Relaxed structures from a DFT study of Si on O's site in TiO2 (P42/mnm)

They can include metastable forms and reference structures, such as a clean host or a free molecule. Learned potentials proposed many of the starting structures, and made any amorphous part.

A periodic cell (O127SiTi64, charge +5, atomic moments summing to 0.5 μB), relaxed in r2SCAN:
192
Lattice="-9.1927 -9.1927 0 9.1927 -9.1927 0 0 -9.1927 11.8124" pbc="T T T"
Si -0.001 -16.069 0
O -1.411 -15.153 0.001
Ti -4.628 -13.739 0.001
Ti -0.043 -13.452 0.005
O -3.194 -12.394 0.005
O 1.441 -12.406 0.004
O -5.982 -10.597 0.005
O -1.389 -10.61 0.005
O 3.188 -10.581 0.004
O 7.737 -10.594 0.005
Ti -4.604 -9.198 0.006
Ti 0.009 -9.196 0.005
Ti 4.56 -9.23 0.007
O -3.21 -7.792 0.004
O 1.408 -7.799 0.003
O 6.033 -7.834 0.004
O -6.025 -6.029 0.003
O -1.41 -5.986 0.004
O 3.198 -5.982 0.004
Ti -4.546 -4.563 0.002
Ti -0.01 -4.589 0.005
O -3.19 -3.217 0.003
O 1.376 -3.161 0.004
Ti -0.008 -0.362 0.004
O -0.601 -17.233 1.229
O 0.747 -14.982 1.236
Ti -2.484 -16.065 1.534
O -3.718 -14.695 1.476
O -5.492 -12.888 1.482
O -0.887 -12.865 1.526
O 3.72 -12.876 1.475
Ti -6.859 -11.516 1.487
Ti 2.331 -11.478 1.523
Ti 6.857 -11.51 1.538
Ti -2.338 -11.435 1.485
O -8.252 -10.073 1.505
O -3.706 -10.075 1.48
O 0.9 -10.109 1.48
O 5.47 -10.123 1.477
O -5.536 -8.287 1.468
O -0.898 -8.298 1.474
O 3.712 -8.281 1.487
Ti -2.294 -6.896 1.473
Ti 2.296 -6.891 1.467
O -3.711 -5.503 1.492
O 0.899 -5.484 1.472
O -0.905 -3.68 1.481
Ti 2.487 -15.99 1.606
O -1.419 -15.201 2.937
O 1.42 -12.46 2.923
O 7.791 -10.52 2.91
Ti 0.003 -9.199 2.934
O 1.404 -7.793 2.947
O 3.198 -5.978 2.946
Ti 0.002 -4.585 2.932
Ti 0.092 -18.304 3.018
O -3.154 -17.045 2.954
O 1.448 -16.96 2.959
O 3.188 -15.106 3.004
Ti -4.612 -13.772 3.013
Ti -0.07 -13.822 3.044
Ti 4.649 -13.728 2.957
O -7.786 -12.385 2.958
O -3.208 -12.388 2.95
O 6.017 -12.376 2.988
O -5.983 -10.589 2.959
O -1.413 -10.581 2.96
O 3.188 -10.599 2.972
Ti -4.604 -9.183 2.997
Ti 4.573 -9.219 2.951
O -3.207 -7.796 2.952
O -1.401 -5.992 2.953
O 0.911 -19.25 4.407
O -0.871 -17.463 4.431
O 3.697 -17.469 4.438
O -3.693 -14.691 4.425
O 0.883 -14.702 4.441
O 5.499 -14.686 4.425
O -5.486 -12.877 4.443
O -0.905 -12.909 4.412
O 3.712 -12.876 4.444
O 8.304 -12.866 4.426
Ti -6.876 -11.481 4.425
Ti -2.34 -11.486 4.415
O -3.709 -10.093 4.436
O 0.895 -10.107 4.425
O 5.5 -10.095 4.436
O -0.891 -8.288 4.43
O 3.708 -8.285 4.418
Ti -2.299 -6.901 4.404
Ti 2.312 -6.881 4.384
O 0.896 -5.495 4.426
Ti -2.283 -16.084 4.484
Ti 2.282 -16.087 4.534
Ti 2.268 -11.539 4.454
Ti 6.964 -11.421 4.456
O 1.387 -21.583 5.898
O -1.379 -19.772 5.93
O 3.181 -19.781 5.921
Ti 4.576 -18.386 5.94
O -3.19 -16.99 5.909
O 1.407 -16.989 5.936
O -5.99 -15.176 5.893
O -1.403 -15.181 5.917
O 3.202 -15.177 5.928
O 7.788 -15.181 5.902
Ti -4.561 -13.782 5.943
Ti 4.632 -13.782 5.88
O -3.173 -12.378 5.92
O 1.387 -12.389 5.923
O 6.019 -12.382 5.898
O -1.381 -10.577 5.89
O 3.184 -10.589 5.899
Ti 0.006 -9.188 5.857
Ti 4.589 -9.196 5.879
O -3.193 -7.799 5.909
O 1.409 -7.796 5.883
Ti 0.007 -4.604 5.857
Ti 0 -18.378 5.961
Ti 0 -13.791 5.971
Ti -6.902 -16.101 7.291
Ti 6.905 -16.084 7.333
O -0.903 -22.104 7.41
Ti -2.331 -20.687 7.4
Ti 2.257 -20.724 7.371
O -3.705 -19.288 7.384
O 0.893 -19.299 7.395
O -5.492 -17.472 7.381
O -0.892 -17.48 7.389
O 3.705 -17.477 7.403
Ti -2.303 -16.087 7.415
Ti 2.309 -16.077 7.44
O -8.309 -14.705 7.378
O -3.692 -14.685 7.395
O 0.895 -14.687 7.394
O 5.498 -14.693 7.396
O -5.48 -12.874 7.377
O -0.89 -12.863 7.396
O 3.707 -12.877 7.376
Ti 2.314 -11.476 7.398
Ti -2.237 -11.414 7.36
O -3.694 -10.093 7.382
O 0.911 -10.056 7.414
O -0.869 -8.268 7.39
Ti -0.07 -23.03 8.783
O 3.186 -19.79 8.848
Ti -4.597 -18.379 8.822
O -6.002 -15.108 8.812
Ti 4.578 -13.769 8.807
O -3.175 -12.373 8.834
Ti 0.08 -9.111 8.804
O 1.42 -21.651 8.896
O -3.206 -21.581 8.87
O -1.414 -19.776 8.859
Ti -0.009 -18.386 8.886
Ti 4.574 -18.414 8.871
O -7.742 -16.96 8.861
O -3.205 -16.989 8.867
O 1.402 -16.986 8.874
O 6.037 -17.047 8.865
O -1.401 -15.184 8.867
O 3.197 -15.17 8.873
O 7.77 -15.201 8.882
Ti -0.003 -13.783 8.891
Ti -4.552 -13.715 8.865
O 1.407 -12.385 8.863
O 3.211 -10.59 8.862
O -1.401 -10.516 8.912
Ti -6.701 -15.995 10.211
O -0.885 -22.056 10.295
O 3.718 -22.068 10.345
Ti 2.322 -20.663 10.297
Ti -2.341 -20.629 10.334
O -3.705 -19.268 10.34
O 0.898 -19.302 10.339
O 5.47 -19.314 10.344
O -0.9 -17.492 10.348
O 3.714 -17.473 10.335
Ti 6.703 -16.07 10.288
O -3.711 -14.697 10.326
O 0.899 -14.677 10.348
O 5.473 -14.697 10.344
O -0.904 -12.871 10.34
O 3.7 -12.887 10.338
Ti -2.336 -11.51 10.286
Ti 2.326 -11.514 10.333
O 0.943 -10.071 10.316
O -5.533 -17.481 10.351
Ti -2.301 -16.086 10.35
Ti 2.3 -16.085 10.356
O 0.745 -24.169 10.574
O 8.589 -17.234 10.583

A periodic cell (O127SiTi64, charge +4), relaxed in r2SCAN:
192
Lattice="-9.1927 -9.1927 0 9.1927 -9.1927 0 0 -9.1927 11.8124" pbc="T T T"
O -1.411 -15.173 -0.001
O 3.176 -15.207 0.002
Ti 4.617 -13.753 -0.001
O 1.398 -12.405 0
O -6.006 -10.535 -0.001
Ti -4.266 -9.242 -0.001
Ti 4.607 -9.209 0
Ti 8.868 -9.177 0
O -3.193 -7.766 -0.001
O 1.395 -7.787 -0.001
O 6.022 -7.81 -0.001
O -1.385 -6.005 0
O 1.373 -3.176 -0.001
O -1.396 -1.438 -0.001
O -8.063 -9.859 1.276
O -5.696 -8.447 1.287
O -0.885 -17.445 1.502
Ti -2.324 -16.042 1.476
O -3.702 -14.68 1.474
O 0.891 -14.723 1.462
O -5.501 -12.883 1.467
O -0.886 -12.896 1.475
O 3.693 -12.902 1.485
Ti -6.896 -11.629 1.526
Ti -2.241 -11.518 1.487
Ti 2.296 -11.486 1.465
Ti 6.883 -11.537 1.524
O -3.666 -10.097 1.525
O 0.898 -10.092 1.468
O 5.511 -10.098 1.475
O -0.911 -8.293 1.478
O 3.705 -8.295 1.468
Ti -2.277 -6.856 1.512
Ti 2.306 -6.896 1.467
O -3.679 -5.477 1.466
O 0.909 -5.486 1.483
O -0.923 -3.723 1.471
Ti 2.334 -15.932 1.555
O 1.418 -16.957 2.948
O 1.394 -12.398 2.945
O -7.849 -12.348 2.947
O -6.005 -10.609 2.947
O 3.201 -10.596 2.948
O 7.86 -10.602 2.909
Ti 0.006 -9.188 2.931
Ti 4.611 -9.189 2.931
O -3.259 -7.775 2.923
O 1.403 -7.791 2.946
O 3.211 -5.993 2.944
Ti -0.019 -4.623 2.949
Ti 0.075 -18.328 3
O -3.196 -16.978 2.952
O -1.402 -15.174 2.954
O 3.271 -15.218 2.971
Ti -4.581 -13.796 2.994
Ti -0.007 -13.78 2.997
Ti 4.634 -13.762 2.951
O -3.193 -12.399 2.95
O 6.007 -12.379 2.973
O -1.385 -10.604 2.957
Ti -4.661 -9.22 2.996
O -1.402 -6.006 2.968
O 0.922 -19.264 4.43
O -0.871 -17.48 4.401
O 3.681 -17.5 4.437
Ti -2.286 -16.08 4.418
O -3.689 -14.68 4.434
O 0.912 -14.685 4.426
O 5.51 -14.68 4.439
O -5.502 -12.89 4.422
O -0.903 -12.897 4.434
O 3.695 -12.896 4.418
O 8.292 -12.892 4.433
Ti -2.318 -11.501 4.419
Ti 2.292 -11.494 4.397
Ti 6.956 -11.443 4.447
O -3.717 -10.089 4.398
O 0.907 -10.085 4.429
O 5.519 -10.086 4.42
O -0.91 -8.299 4.421
O 3.698 -8.3 4.427
Ti -2.343 -6.936 4.442
Ti 2.321 -6.888 4.4
O 0.91 -5.487 4.415
Ti 2.3 -16.085 4.498
Ti -6.884 -11.484 4.475
O 1.396 -21.581 5.907
O -1.389 -19.769 5.917
Ti 0.007 -18.378 5.945
Ti 4.6 -18.395 5.942
O -3.198 -16.999 5.894
O 1.397 -16.976 5.919
O -5.985 -15.187 5.897
O -1.396 -15.204 5.913
O 3.208 -15.187 5.914
Ti -4.588 -13.771 5.93
Ti -0.01 -13.809 5.93
Ti 4.613 -13.762 5.879
O -3.193 -12.368 5.915
O 1.394 -12.387 5.902
O 6.001 -12.37 5.895
O -5.986 -10.601 5.914
O -1.39 -10.574 5.893
O 3.207 -10.602 5.896
Ti 0.007 -9.187 5.864
Ti 4.601 -9.201 5.867
O -3.197 -7.809 5.916
O 1.397 -7.784 5.89
O -1.394 -6.012 5.898
Ti -0.002 -4.611 5.879
Ti -6.904 -16.099 7.324
Ti 2.3 -11.488 7.326
O -0.902 -22.091 7.377
Ti -2.308 -20.69 7.398
Ti 2.287 -20.688 7.405
O -3.714 -19.284 7.41
O 0.907 -19.279 7.381
O -5.511 -17.502 7.373
O -0.912 -17.492 7.388
O 3.698 -17.492 7.383
Ti -2.343 -16.125 7.369
Ti 2.311 -16.084 7.42
Ti 6.912 -16.075 7.387
O -8.279 -14.688 7.384
O -3.683 -14.679 7.372
O 0.909 -14.679 7.395
O 5.504 -14.682 7.375
O -5.497 -12.895 7.392
O -0.902 -12.89 7.378
O 3.689 -12.89 7.388
Ti -2.238 -11.441 7.364
O -3.676 -10.085 7.389
O 0.923 -10.071 7.381
O -0.868 -8.289 7.412
Ti -0.009 -22.979 8.813
Ti -4.66 -18.424 8.811
O -5.921 -15.22 8.837
O -1.402 -15.198 8.842
Ti 4.604 -13.801 8.81
O -3.186 -12.376 8.837
Ti 0.069 -9.143 8.812
O -3.193 -21.595 8.859
O 1.395 -21.591 8.864
O -1.386 -19.799 8.853
O 3.2 -19.79 8.863
Ti -0.012 -18.393 8.879
Ti 4.595 -18.39 8.876
O -7.772 -16.955 8.865
O -3.257 -16.967 8.888
O 1.401 -16.984 8.864
O 5.996 -16.98 8.857
O 3.211 -15.186 8.867
O 7.791 -15.176 8.857
Ti -4.561 -13.757 8.856
Ti -0.021 -13.81 8.863
O 1.342 -12.347 8.865
O -1.33 -10.598 8.899
O 3.188 -10.611 8.866
O 0.894 -23.916 10.35
O -0.885 -22.091 10.335
O 3.69 -22.096 10.325
Ti -2.263 -20.734 10.334
Ti 2.291 -20.686 10.343
O -3.665 -19.292 10.286
O 0.897 -19.286 10.341
O 5.511 -19.289 10.333
O -0.911 -17.485 10.333
O 3.705 -17.488 10.342
O 8.308 -17.446 10.309
Ti 2.301 -16.096 10.347
Ti 6.85 -16.062 10.324
Ti -2.286 -16.043 10.296
Ti -6.85 -15.928 10.261
O -3.679 -14.67 10.343
O 0.909 -14.678 10.328
O 5.49 -14.681 10.334
O -0.923 -12.914 10.34
O 3.691 -12.884 10.34
Ti 2.298 -11.627 10.282
Ti -2.32 -11.532 10.292
O -5.694 -17.639 10.525
O 1.131 -9.859 10.536
Ti -4.577 -22.991 11.809
Ti -0.011 -22.987 11.811
O -3.197 -21.581 11.81
O 5.98 -21.576 11.809
O -1.414 -19.775 11.81
O 3.206 -19.795 11.81
Ti -0.007 -18.373 11.808
Si -6.909 -18.268 11.809
O 3.205 -15.181 11.811
Ti -0.014 -13.813 11.81

A periodic cell (O127SiTi64, charge +6), relaxed in r2SCAN:
192
Lattice="-9.1927 -9.1927 0 9.1927 -9.1927 0 0 -9.1927 11.8124" pbc="T T T"
O 3.169 -15.212 0.001
Ti -4.683 -13.7 0.009
O 6.008 -12.377 0.008
O -6.018 -10.583 0.007
O 3.196 -10.587 0.009
Ti 4.548 -9.223 -0.001
O -3.215 -7.794 0.001
O 1.402 -7.794 0.004
O -1.412 -5.98 0.004
Ti -0.027 -4.58 0.016
O 1.343 -3.114 0.006
Ti 0.179 -0.441 0.116
Si -0.025 -16.132 0.744
O -0.803 -17.398 1.428
O 0.808 -14.904 1.411
O -3.744 -14.696 1.449
O -5.498 -12.899 1.5
O -0.915 -12.932 1.456
O 3.7 -12.886 1.473
Ti -6.812 -11.543 1.513
Ti -2.321 -11.484 1.464
Ti 2.303 -11.495 1.505
Ti 6.874 -11.468 1.514
O -3.698 -10.1 1.471
O 0.902 -10.107 1.459
O 5.488 -10.09 1.485
O -5.483 -8.317 1.481
O -0.909 -8.301 1.462
O 3.738 -8.256 1.472
Ti -2.305 -6.884 1.465
Ti 2.294 -6.883 1.465
O -3.718 -5.5 1.479
O 0.905 -5.471 1.466
O -0.901 -3.661 1.483
Ti -2.65 -16.148 1.58
Ti 2.621 -16.035 1.604
O -8.233 -10.15 1.617
O 1.438 -16.975 2.908
O -1.452 -15.244 2.87
Ti 4.65 -13.701 2.929
O 1.385 -12.455 2.918
O -3.212 -12.405 2.941
O -1.401 -10.614 2.943
O 7.801 -10.528 2.949
Ti 0.004 -9.214 2.879
O 1.4 -7.796 2.93
O -1.401 -5.991 2.944
Ti 0.015 -4.588 2.943
O -3.237 -17.033 3.033
O 3.241 -15.149 3.024
Ti -4.592 -13.791 3.045
Ti -0.082 -13.758 3.033
O -7.77 -12.4 2.979
O 6.012 -12.364 2.956
O -5.966 -10.608 2.971
O 3.173 -10.611 2.953
Ti 4.525 -9.251 2.971
Ti -4.545 -9.218 2.999
O -3.203 -7.795 2.953
O 3.201 -5.986 2.954
Ti 0.037 -18.391 3.134
O 3.694 -17.494 4.431
O -3.683 -14.685 4.441
O 0.856 -14.722 4.414
O 5.524 -14.678 4.412
O -0.933 -12.922 4.424
O 3.716 -12.891 4.431
O 8.289 -12.871 4.425
Ti -6.862 -11.497 4.441
Ti -2.331 -11.483 4.412
O -3.69 -10.098 4.444
O 0.895 -10.114 4.394
O 5.482 -10.105 4.43
O -0.907 -8.293 4.38
O 3.672 -8.31 4.434
Ti -2.302 -6.882 4.397
Ti 2.29 -6.888 4.389
O 0.887 -5.494 4.429
O 0.919 -19.273 4.474
O -0.871 -17.453 4.464
Ti 2.238 -16.128 4.496
Ti -2.245 -16.045 4.488
O -5.487 -12.894 4.451
Ti 2.282 -11.539 4.46
Ti 6.919 -11.46 4.473
Ti 4.633 -13.845 5.848
Ti -0.027 -9.173 5.752
O 1.391 -21.582 5.909
O -1.398 -19.77 5.922
O 3.201 -19.785 5.927
Ti -4.578 -18.382 5.889
Ti 4.563 -18.365 5.938
O -3.195 -16.985 5.904
O 1.399 -16.991 5.941
O -6.001 -15.194 5.904
O -1.406 -15.184 5.936
O 3.199 -15.19 5.902
Ti 9.17 -13.765 5.878
O -3.196 -12.386 5.921
O 1.4 -12.422 5.895
O 6.004 -12.388 5.901
O -1.394 -10.595 5.88
O 3.195 -10.622 5.886
O -3.181 -7.796 5.914
O 1.378 -7.795 5.885
O -1.388 -6.013 5.914
Ti -0.011 -18.384 6.023
Ti -4.596 -13.8 5.96
Ti 0.022 -13.811 5.973
Ti -6.916 -16.113 7.311
Ti 6.959 -16.139 7.339
Ti -2.286 -11.462 7.34
O 0.939 -10.134 7.272
O -0.917 -22.106 7.4
Ti -2.302 -20.709 7.404
Ti 2.271 -20.716 7.368
O -3.716 -19.282 7.391
O 0.895 -19.286 7.409
O -5.526 -17.49 7.375
O -0.908 -17.479 7.411
O 3.716 -17.466 7.404
Ti -2.333 -16.1 7.425
Ti 2.327 -16.072 7.428
O -8.292 -14.693 7.365
O -3.707 -14.691 7.402
O 0.9 -14.688 7.398
O 5.521 -14.703 7.403
O -5.5 -12.893 7.392
O -0.893 -12.874 7.385
O 3.706 -12.905 7.354
Ti 2.374 -11.542 7.377
O -3.686 -10.082 7.389
O -0.871 -8.337 7.363
Ti 0.146 -9.325 8.625
Ti 0.038 -23.056 8.816
O 3.202 -19.777 8.849
Ti -4.632 -18.373 8.822
O -6.012 -15.185 8.844
Ti 4.593 -13.772 8.763
O 1.39 -12.376 8.85
O 3.176 -10.587 8.849
O -3.232 -21.571 8.863
O 1.4 -21.582 8.872
O -1.413 -19.779 8.865
Ti -0.001 -18.377 8.908
Ti 4.599 -18.41 8.877
O -7.857 -16.98 8.869
O -3.224 -16.983 8.875
O 1.402 -16.979 8.868
O 6.052 -17.029 8.902
O 7.85 -15.287 8.924
O -1.411 -15.185 8.869
O 3.206 -15.169 8.872
Ti -4.584 -13.758 8.874
Ti -0.029 -13.791 8.895
O -3.191 -12.379 8.852
O -1.384 -10.53 8.889
Ti -6.845 -16.034 10.242
O -0.959 -22.081 10.283
O 3.696 -22.074 10.343
Ti -2.348 -20.621 10.327
Ti 2.332 -20.641 10.286
O -3.724 -19.275 10.327
O 0.905 -19.283 10.341
O 5.479 -19.307 10.341
O -0.908 -17.483 10.346
O 3.715 -17.468 10.338
Ti 6.661 -15.95 10.275
O -3.71 -14.683 10.337
O 0.899 -14.665 10.349
O 5.47 -14.635 10.345
O -0.912 -12.866 10.341
O 3.67 -12.879 10.325
Ti -2.329 -11.496 10.287
Ti 2.309 -11.547 10.323
O 0.869 -10.046 10.293
O 0.906 -23.826 10.37
O -5.554 -17.486 10.355
Ti -2.316 -16.084 10.356
Ti 2.286 -16.076 10.353
O 1.094 -26.171 11.725
Ti -0.013 -22.688 11.7
O -1.231 -24.551 11.781
O -3.23 -21.581 11.806
O 1.411 -21.553 11.809
O -1.394 -19.806 11.804
O 7.782 -19.714 11.807
Ti -4.599 -18.409 11.79
Ti -0.007 -18.374 11.802
O 6.074 -17.031 11.759
O 3.195 -15.161 11.807
Ti -4.562 -13.753 11.798

A periodic cell (O51SiTi26, charge +6), relaxed in r2SCAN:
78
Lattice="9.1927 0 -2.9531 0 4.5963 -8.8593 4.5963 9.1927 0" pbc="T T T"
O 10.065 8.279 -10.365
O 10.103 12.848 -10.389
Ti 6.944 7.131 -10.312
O 8.341 10.081 -10.338
Ti 11.505 11.352 -10.35
O 8.33 5.674 -10.14
Ti 4.883 4.675 -8.992
O 7.543 12.552 -8.968
O 1.364 5.763 -8.919
O 10.625 6.006 -8.893
O 6.033 6.056 -8.877
O 3.165 7.742 -8.891
Ti 4.518 9.124 -8.918
O 5.949 10.572 -8.926
O 10.599 10.584 -8.883
O 12.403 12.412 -8.928
Ti 9.222 4.607 -8.814
O 7.793 7.885 -8.834
Ti 9.292 9.141 -8.795
Si 2.149 4.551 -8.196
O 3.44 5.33 -7.509
O 12.862 10.122 -7.502
Ti 11.48 11.586 -7.465
O 1.047 3.718 -7.359
O 5.468 3.711 -7.444
O 8.327 5.51 -7.386
Ti 6.974 6.898 -7.351
O 5.518 8.292 -7.448
O 10.122 8.273 -7.374
O 3.695 10.04 -7.41
O 8.328 10.074 -7.41
Ti 6.831 11.151 -7.35
Ti 2.285 7.128 -7.335
O 3.2 3.112 -5.974
O 7.765 3.237 -5.962
O 5.951 5.986 -5.96
Ti 4.663 9.085 -6.006
O 10.609 10.598 -5.954
Ti 4.555 4.485 -5.916
Ti 9.176 4.569 -5.919
O 10.608 5.965 -5.93
O 3.22 7.779 -5.915
O 7.764 7.807 -5.887
O 5.991 10.52 -5.871
Ti 9.265 9.211 -5.845
O 8.37 1.005 -4.604
Ti 6.825 2.379 -4.532
O 5.432 3.657 -4.454
O 3.686 5.455 -4.493
Ti 6.807 6.87 -4.499
Ti 11.445 6.861 -4.488
O 5.448 8.268 -4.452
Ti 2.328 2.334 -4.435
O 10.074 3.637 -4.444
O 0.914 3.675 -4.429
O 8.294 5.504 -4.448
Ti 2.289 6.83 -4.429
O 10.074 8.246 -4.434
O 8.377 10.125 -4.417
Ti 4.446 9.306 -3.191
Ti 9.209 4.59 -3.056
O 6.397 1.185 -2.975
O 3.163 3.185 -2.954
O 7.776 3.249 -2.993
Ti 4.519 4.651 -2.966
O 10.603 5.965 -2.974
O 12.422 7.76 -2.986
Ti 9.041 9.072 -2.965
O 6.04 10.491 -2.985
Ti 8.153 0.332 -2.93
O 5.936 6 -2.949
O 3.238 7.777 -2.938
O 7.677 7.812 -2.929
Ti 2.277 2.24 -1.572
O 3.772 0.923 -1.503
O 5.446 3.674 -1.54
O 3.658 5.461 -1.493
Ti 7.001 6.626 -1.528

A periodic cell (O127SiTi64, charge +6), relaxed in r2SCAN:
192
Lattice="-9.1927 -9.1927 0 9.1927 -9.1927 0 0 -9.1927 11.8124" pbc="T T T"
O -1.376 -15.189 0.008
O 3.154 -15.215 0.002
Ti -4.526 -13.835 0.038
O -3.197 -12.412 -0.001
O 1.413 -12.386 0.005
O 6.015 -12.373 0.009
O 3.24 -10.586 0.007
Ti 4.64 -9.266 0.013
Ti 8.32 -8.819 0.039
O 6.423 -8.036 0.012
O 1.424 -7.796 0.006
O -1.4 -5.993 0.01
O 3.204 -5.965 0.003
Ti 0.001 -4.659 0.005
Si -7.07 -9.203 0.702
O -5.799 -8.404 1.382
O 3.794 -8.25 1.435
O -3.712 -14.708 1.489
O 0.871 -14.658 1.493
O -5.499 -12.907 1.465
O -0.906 -12.868 1.473
O 3.694 -12.894 1.48
Ti 6.949 -11.558 1.515
Ti -2.289 -11.508 1.469
Ti 2.322 -11.484 1.486
O -3.769 -10.092 1.454
O 0.895 -10.095 1.454
O 5.541 -10.103 1.504
O -8.164 -10.043 1.55
O -0.912 -8.278 1.457
Ti -2.327 -6.893 1.492
Ti 2.346 -6.907 1.467
O -3.699 -5.487 1.471
O 0.931 -5.475 1.483
O -0.884 -3.696 1.481
Ti -2.278 -15.932 1.579
Ti 2.331 -15.774 1.61
Ti -6.979 -11.805 1.598
O -0.866 -17.317 1.724
O 1.421 -16.928 2.949
Ti 4.686 -13.734 2.933
O -3.209 -12.397 2.947
O -6.012 -10.668 2.926
O -1.424 -10.579 2.941
O 3.206 -10.563 2.941
O 7.858 -10.58 2.95
Ti -0.012 -9.178 2.86
Ti 4.669 -9.155 2.93
O -3.278 -7.799 2.913
O 1.419 -7.801 2.926
O -1.433 -6.01 2.947
O -3.184 -16.945 2.976
O -1.422 -15.1 3.012
O 3.235 -15.138 3.017
Ti -0.003 -13.694 3.008
O -7.836 -12.436 3.045
O 1.41 -12.37 2.955
O 6.03 -12.372 2.954
Ti -4.601 -9.296 3.03
O 3.21 -5.983 2.955
Ti -0.043 -4.701 2.986
Ti -0.012 -18.377 3.094
Ti -4.603 -13.773 3.055
O 3.664 -17.518 4.426
O 0.894 -14.667 4.433
O 5.486 -14.663 4.429
O 8.287 -12.897 4.429
O 3.71 -12.845 4.404
Ti -2.293 -11.507 4.413
Ti 2.336 -11.453 4.403
O -3.725 -10.107 4.423
O 0.899 -10.092 4.379
O 5.525 -10.082 4.425
O -0.925 -8.284 4.379
O 3.711 -8.293 4.429
Ti -2.358 -6.917 4.429
Ti 2.33 -6.911 4.397
O 0.882 -5.519 4.435
O 0.941 -19.254 4.486
O -0.883 -17.465 4.479
Ti 2.253 -16.159 4.484
Ti -2.285 -16.065 4.488
O -3.704 -14.678 4.458
O -5.495 -12.885 4.454
O -0.892 -12.855 4.457
Ti 6.935 -11.468 4.491
Ti -6.876 -11.438 4.506
Ti 0.009 -9.2 5.737
Ti 4.515 -13.761 5.845
Ti 0.006 -22.94 5.895
O 1.404 -21.58 5.922
O -1.386 -19.774 5.926
O 3.215 -19.788 5.942
O -3.191 -16.987 5.919
O 1.393 -16.973 5.948
O 5.962 -16.973 5.893
O -6.003 -15.189 5.908
O -1.396 -15.175 5.938
O 3.195 -15.17 5.915
O 7.759 -15.178 5.872
Ti 0.042 -13.813 5.933
O -3.195 -12.381 5.922
O 1.411 -12.371 5.91
O 5.996 -12.37 5.903
O -1.409 -10.571 5.883
O 3.192 -10.571 5.915
Ti 4.616 -9.206 5.875
O 1.393 -7.805 5.883
Ti 0.003 -18.388 5.999
Ti 4.575 -18.361 5.975
Ti -4.604 -13.785 5.958
Ti -6.931 -16.097 7.32
Ti 6.843 -15.993 7.328
O 5.477 -14.662 7.35
Ti -2.267 -11.472 7.338
Ti 2.23 -11.421 7.344
O 0.866 -10.071 7.325
O -0.942 -8.243 7.273
O -0.89 -22.079 7.389
Ti -2.345 -20.683 7.408
Ti 2.318 -20.681 7.439
O -3.725 -19.291 7.405
O 0.907 -19.284 7.412
O -5.495 -17.471 7.364
O -0.896 -17.479 7.416
O 3.699 -17.477 7.393
Ti -2.329 -16.109 7.396
Ti 2.32 -16.064 7.431
O -8.305 -14.709 7.386
O -3.708 -14.695 7.404
O 0.92 -14.665 7.415
O -5.498 -12.891 7.411
O -0.885 -12.872 7.392
O 3.686 -12.861 7.411
O -3.673 -10.069 7.393
Ti -0.125 -9.067 8.604
Ti 0.03 -22.971 8.823
Ti -4.685 -18.344 8.815
O -7.775 -17.062 8.847
O 5.999 -16.957 8.842
O 7.772 -15.145 8.827
Ti 4.602 -13.78 8.761
O -3.183 -21.613 8.871
O 1.412 -21.593 8.88
O -1.403 -19.78 8.872
O 3.202 -19.77 8.878
Ti 0.004 -18.376 8.887
Ti 4.642 -18.37 8.902
O -3.2 -16.984 8.878
O 1.427 -16.989 8.885
O -6.015 -15.198 8.865
O -1.402 -15.175 8.859
O 3.223 -15.174 8.877
Ti -4.597 -13.799 8.875
Ti -0.027 -13.782 8.867
O -3.187 -12.387 8.85
O 1.348 -12.323 8.904
O -1.328 -10.583 8.886
O 3.094 -10.53 8.921
O 8.343 -17.403 10.136
O 0.885 -23.924 10.349
O -0.887 -22.082 10.337
O 3.702 -22.08 10.344
Ti -2.24 -20.705 10.332
O -3.726 -19.333 10.306
O 0.903 -19.289 10.347
O 5.528 -19.302 10.32
O -0.896 -17.468 10.338
Ti -6.888 -16.068 10.258
Ti -2.265 -16.047 10.301
Ti 6.865 -15.974 10.259
O -3.698 -14.685 10.349
O 0.918 -14.676 10.339
O 3.747 -12.892 10.345
Ti 2.425 -11.711 10.285
Ti -2.299 -11.564 10.274
Ti 2.302 -20.678 10.355
O -5.48 -17.465 10.365
O 3.789 -17.446 10.394
Ti 2.325 -16.093 10.359
O 5.485 -14.723 10.36
O -0.913 -12.904 10.356
O -6.242 -19.586 11.747
Ti -4.366 -18.388 11.713
O -7.93 -17.272 11.726
Ti -0.001 -22.961 11.79
Ti 4.604 -22.95 11.797
O -1.426 -19.762 11.808
Ti 0.012 -18.378 11.786
O -3.197 -16.974 11.809
O 1.369 -12.341 11.778
O -1.335 -10.549 11.798
